Relaxed structures: V2MoRu

Hydrostatic pressure was applied to V2MoRu. The atoms and the lattice relaxed at each pressure.

V2MoRu (Fm-3m), relaxed in WC (GPAW):
{"group": "Fm-3m", "cell": {"a": 6.018}, "sites": [["Mo", "4b", 0, 0, 0.5], ["Ru", "4a", 0, 0, 0], ["V", "8c", 0.25, 0.25, 0.25]]}

V2MoRu (Fm-3m), relaxed in SCAN (VASP):
{"group": "Fm-3m", "cell": {"a": 6.028}, "sites": [["Mo", "4b", 0, 0, 0.5], ["Ru", "4a", 0, 0, 0], ["V", "8c", 0.25, 0.25, 0.25]]}

V2MoRu (Fm-3m), at 1.5 GPa, relaxed in r2SCAN (VASP):
{"group": "Fm-3m", "cell": {"a": 6.034}, "sites": [["Mo", "4b", 0, 0, 0.5], ["Ru", "4a", 0, 0, 0], ["V", "8c", 0.25, 0.25, 0.25]]}

V2MoRu (Fm-3m), at 1.5 GPa, relaxed in PBEsol (VASP):
{"group": "Fm-3m", "cell": {"a": 5.991}, "sites": [["Mo", "4b", 0, 0, 0.5], ["Ru", "4a", 0, 0, 0], ["V", "8c", 0.25, 0.25, 0.25]]}

V2MoRu (Fm-3m), at 1.5 GPa, relaxed in WC (GPAW):
{"group": "Fm-3m", "cell": {"a": 6.006}, "sites": [["Mo", "4b", 0, 0, 0.5], ["Ru", "4a", 0, 0, 0], ["V", "8c", 0.25, 0.25, 0.25]]}

V2MoRu (Fm-3m), at 1.5 GPa, relaxed in SCAN (VASP):
{"group": "Fm-3m", "cell": {"a": 6.017}, "sites": [["Mo", "4b", 0, 0, 0.5], ["Ru", "4a", 0, 0, 0], ["V", "8c", 0.25, 0.25, 0.25]]}

V2MoRu (Fm-3m), at 3 GPa, relaxed in r2SCAN (VASP):
{"group": "Fm-3m", "cell": {"a": 6.023}, "sites": [["Mo", "4b", 0, 0, 0.5], ["Ru", "4a", 0, 0, 0], ["V", "8c", 0.25, 0.25, 0.25]]}

V2MoRu (Fm-3m), at 3 GPa, relaxed in PBEsol (VASP):
{"group": "Fm-3m", "cell": {"a": 5.98}, "sites": [["Mo", "4b", 0, 0, 0.5], ["Ru", "4a", 0, 0, 0], ["V", "8c", 0.25, 0.25, 0.25]]}

V2MoRu (Fm-3m), at 3 GPa, relaxed in WC (GPAW):
{"group": "Fm-3m", "cell": {"a": 5.995}, "sites": [["Mo", "4b", 0, 0, 0.5], ["Ru", "4a", 0, 0, 0], ["V", "8c", 0.25, 0.25, 0.25]]}

V2MoRu (Fm-3m), at 3 GPa, relaxed in SCAN (VASP):
{"group": "Fm-3m", "cell": {"a": 6.005}, "sites": [["Mo", "4b", 0, 0, 0.5], ["Ru", "4a", 0, 0, 0], ["V", "8c", 0.25, 0.25, 0.25]]}

V2MoRu (Fm-3m), at 4.5 GPa, relaxed in r2SCAN (VASP):
{"group": "Fm-3m", "cell": {"a": 6.012}, "sites": [["Mo", "4b", 0, 0, 0.5], ["Ru", "4a", 0, 0, 0], ["V", "8c", 0.25, 0.25, 0.25]]}

V2MoRu (Fm-3m), at 4.5 GPa, relaxed in PBEsol (VASP):
{"group": "Fm-3m", "cell": {"a": 5.969}, "sites": [["Mo", "4b", 0, 0, 0.5], ["Ru", "4a", 0, 0, 0], ["V", "8c", 0.25, 0.25, 0.25]]}

V2MoRu (Fm-3m), at 4.5 GPa, relaxed in WC (GPAW):
{"group": "Fm-3m", "cell": {"a": 5.984}, "sites": [["Mo", "4b", 0, 0, 0.5], ["Ru", "4a", 0, 0, 0], ["V", "8c", 0.25, 0.25, 0.25]]}

V2MoRu (Fm-3m), at 4.5 GPa, relaxed in SCAN (VASP):
{"group": "Fm-3m", "cell": {"a": 5.993}, "sites": [["Mo", "4b", 0, 0, 0.5], ["Ru", "4a", 0, 0, 0], ["V", "8c", 0.25, 0.25, 0.25]]}

V2MoRu (Fm-3m), at 6 GPa, relaxed in r2SCAN (VASP):
{"group": "Fm-3m", "cell": {"a": 6.001}, "sites": [["Mo", "4b", 0, 0, 0.5], ["Ru", "4a", 0, 0, 0], ["V", "8c", 0.25, 0.25, 0.25]]}

V2MoRu (Fm-3m), at 6 GPa, relaxed in PBEsol (VASP):
{"group": "Fm-3m", "cell": {"a": 5.959}, "sites": [["Mo", "4b", 0, 0, 0.5], ["Ru", "4a", 0, 0, 0], ["V", "8c", 0.25, 0.25, 0.25]]}

V2MoRu (Fm-3m), at 6 GPa, relaxed in WC (GPAW):
{"group": "Fm-3m", "cell": {"a": 5.973}, "sites": [["Mo", "4b", 0, 0, 0.5], ["Ru", "4a", 0, 0, 0], ["V", "8c", 0.25, 0.25, 0.25]]}

V2MoRu (Fm-3m), at 6 GPa, relaxed in SCAN (VASP):
{"group": "Fm-3m", "cell": {"a": 5.981}, "sites": [["Mo", "4b", 0, 0, 0.5], ["Ru", "4a", 0, 0, 0], ["V", "8c", 0.25, 0.25, 0.25]]}
